Relaxed structures: Sr2Zr2Sb2OF2

One point defect at a time was put into Sr2Zr2Sb2OF2: Sr vacancy; F interstitial. The perfect cell has 36 atoms. Its lattice was held, and the atoms relaxed.

A neutral Sr vacancy in Sr2Zr2Sb2OF2 (I4/mmm), 36-atom cell, relaxed in r2SCAN:
35
Lattice="-8.7009 0 0 0 8.7009 0 2.1752 2.1752 -10.2439" pbc="T T T"
O -2.176 2.174 -10.227
Zr 0.001 2.176 -10.243
Zr -2.18 4.354 -10.213
O -6.526 6.525 -10.227
Zr -4.347 6.52 -10.213
O -2.176 6.525 -10.218
Zr -0.004 6.527 -10.201
Zr -6.525 8.702 -10.243
Zr -2.174 8.696 -10.201
Sb -4.357 4.344 -8.152
Sb 0.005 4.344 -8.157
Sb -4.357 8.706 -8.157
Sb 0.005 8.706 -8.144
Sr -6.526 2.175 -6.409
Sr -2.174 2.173 -6.411
Sr -6.528 6.527 -6.411
F -4.391 2.173 -5.164
F 0.043 2.175 -5.155
F -6.528 4.31 -5.164
F -6.526 8.744 -5.155
F -2.172 4.088 -5.001
F -4.613 6.529 -5.001
F 0.266 6.528 -4.988
F -2.173 8.967 -4.988
Sr -4.312 4.389 -3.994
Sr -0.037 4.388 -3.984
Sr -4.313 8.664 -3.984
Sr -0.036 8.665 -3.98
Sb -6.513 2.188 -2.096
Sb -2.188 6.513 -2.074
Sb -2.19 2.189 -2.047
Sb -6.512 6.511 -2.047
O -0.001 8.7 -0.05
Zr 0.001 2.173 -0.011
Zr -6.528 8.702 -0.011

A neutral Sr vacancy in Sr2Zr2Sb2OF2 (I4/mmm), 36-atom cell, relaxed in PBEsol:
35
Lattice="-8.6271 0 0 0 8.6271 0 2.1568 2.1568 -10.1012" pbc="T T T"
O -2.157 2.156 -10.085
Zr 0.002 2.156 -10.099
Zr -2.161 4.316 -10.073
O -6.471 6.47 -10.085
Zr -4.311 6.466 -10.073
O -2.157 6.47 -10.071
Zr -0.003 6.471 -10.063
Zr -2.157 8.624 -10.063
Zr 2.156 8.629 -10.099
Sb -4.317 4.31 -8.017
Sb 0.003 4.311 -8.021
Sb -4.316 8.63 -8.021
Sb 0.001 8.628 -8.01
Sr -6.471 2.156 -6.329
Sr -2.155 2.154 -6.325
Sr -6.473 6.472 -6.325
F -4.353 2.154 -5.091
F 0.042 2.156 -5.081
F -6.473 4.274 -5.091
F -6.472 8.669 -5.081
F -2.154 4.065 -4.937
F -4.562 6.474 -4.937
F 0.251 6.474 -4.923
F -2.153 8.878 -4.923
Sr -4.275 4.352 -3.93
Sr -0.037 4.351 -3.921
Sr -4.276 8.59 -3.921
Sr -0.036 8.592 -3.911
Sb -6.457 2.171 -2.087
Sb -2.17 6.457 -2.064
Sb -2.172 2.17 -2.043
Sb -6.457 6.455 -2.043
Zr -6.473 0.003 -0.011
Zr 0.003 2.154 -0.011
O 0 8.627 -0.05

A neutral F interstitial in Sr2Zr2Sb2OF2 (I4/mmm), 36-atom cell, relaxed in r2SCAN:
37
Lattice="-8.7009 0 0 0 8.7009 0 2.1752 2.1752 -10.2439" pbc="T T T"
Zr -4.363 10.869 -10.236
Zr 0.003 10.87 -10.234
Zr -2.178 8.701 -10.143
O -2.18 2.186 -10.008
O -2.178 6.515 -10.025
Zr -2.186 4.35 -9.844
Sb -4.834 4.356 -8.294
Sb 0.465 4.356 -8.291
Sb -4.44 8.696 -8.125
Sb 0.088 8.697 -8.13
F -2.188 4.35 -7.669
Sr -2.144 2.204 -6.384
Sr -2.147 6.497 -6.388
Sr -6.539 2.149 -6.307
Sr -6.538 6.554 -6.304
F -4.316 2.201 -5.177
F -4.315 6.501 -5.177
F -0.021 6.509 -5.071
F -2.141 8.707 -5.129
F -0.02 2.19 -5.042
F -6.555 4.342 -5.034
F -2.133 4.343 -5.024
F -6.555 8.709 -5.032
Sr -4.324 8.689 -3.881
Sr -4.344 4.362 -3.841
Sr -0.025 8.683 -3.778
Sr 0.002 4.369 -3.736
Sb -6.322 2.165 -2.072
Sb -2.388 2.166 -2.066
Sb -6.419 6.536 -2.116
Sb -2.281 6.536 -2.106
Zr -0.005 2.173 -0.396
O -0.003 4.371 -0.328
O -0.005 8.679 -0.303
Zr 0.003 6.526 -0.108
Zr -6.536 4.357 -0.005
Zr -2.171 4.356 -0.005

A neutral F interstitial in Sr2Zr2Sb2OF2 (I4/mmm), 36-atom cell, relaxed in PBEsol:
37
Lattice="-8.6271 0 0 0 8.6271 0 2.1568 2.1568 -10.1012" pbc="T T T"
Zr -4.328 10.773 -10.099
Zr 0.003 10.772 -10.096
Zr -2.166 8.627 -9.993
O -2.161 6.463 -9.866
O -2.162 2.164 -9.847
Zr -2.167 4.314 -9.719
Sb -4.806 4.319 -8.168
Sb 0.473 4.32 -8.166
Sb -4.419 8.622 -7.998
Sb 0.101 8.622 -8.004
F -2.171 4.315 -7.563
Sr -2.117 2.176 -6.297
Sr -2.119 6.452 -6.3
Sr -6.486 2.128 -6.217
Sr -6.484 6.502 -6.215
F -4.275 2.182 -5.114
F -4.274 6.446 -5.115
F -2.118 8.634 -5.053
F -0.021 2.17 -4.959
F -6.505 4.304 -4.954
F -0.021 6.455 -4.989
F -2.108 4.304 -4.943
F -6.505 8.636 -4.947
Sr -4.306 4.327 -3.786
Sr -4.288 8.614 -3.822
Sr 0.002 4.332 -3.658
Sr -0.025 8.609 -3.696
Sb -6.244 2.147 -2.055
Sb -6.351 6.481 -2.103
Sb -2.278 6.481 -2.093
Sb -2.391 2.147 -2.048
Zr -0.003 2.155 -0.415
O -0.005 4.334 -0.365
O -0.006 8.607 -0.337
Zr 0.001 6.471 -0.115
Zr -6.484 4.324 -0.01
Zr -2.153 4.324 -0.012
